TiMnCo (Imma)

TiMnCo was derived from ScMnCo (Imma; itself made from ScFe2 by substitution) by replacing Sc by Ti.

The DFT code relaxed the cell in PBEsol, with the DFT code's soft PAW datasets, plane waves to 420 eV, Gaussian smearing of 0.1 eV. A copy was also relaxed with the machine-learned potential SevenNet-0.

Computing times, on virtual CPUs of a shared Intel Xeon (Granite Rapids) server
Method | k-points | One run
PBEsol | 11×11×11 | 1.7 min on 6 CPUs
SevenNet-0 | n/a | under 1 s on 1 CPU
One run is the wall time to compute the 6-atom cell from scratch, at fixed geometry with those k-points, plus any analysis of its bands, orbitals and charges, which differs between methods.

The density of states is a broadened average over interpolated bands, and can be 20% or more from the value at the Fermi level itself. The formation energy's elemental references include antiferromagnetic fcc Mn. Bulk TiMnCo was computed with parallel spins. At its relaxed geometry under PBEsol, the lower of two antiparallel starts ends within 15 meV per magnetic atom, so the true order is left open.

Property | PBEsol | SevenNet-0
Formation energy (eV/atom) | −0.333 | −0.323
Spin moment per atom (μB) | 0.22 | n/a
Volume per atom (Å³) | 11.99 | 12.34
Bulk modulus (GPa) | n/a | 156
Density of states at E_F (states/eV per atom) | 1.25 | n/a

It has no band gap in PBEsol, and the states at the Fermi level are mainly Mn d, Co d and Ti d.

At 0 K, SevenNet-0 finds no imaginary vibration in a supercell of 48 atoms.

The crystal is orthorhombic (Imma). Its primitive cell in extended XYZ format, in Å:
6
Lattice="-2.373 3.3649 -2.2516 2.373 3.3649 2.2516 2.373 -3.3649 -2.2516" pbc="T T T"
Ti 0 4.226 -1.126
Ti 2.373 -0.861 -1.126
Mn 0 0 0
Mn 0 0 -2.252
Co 1.187 1.682 -1.126
Co -1.187 1.682 -1.126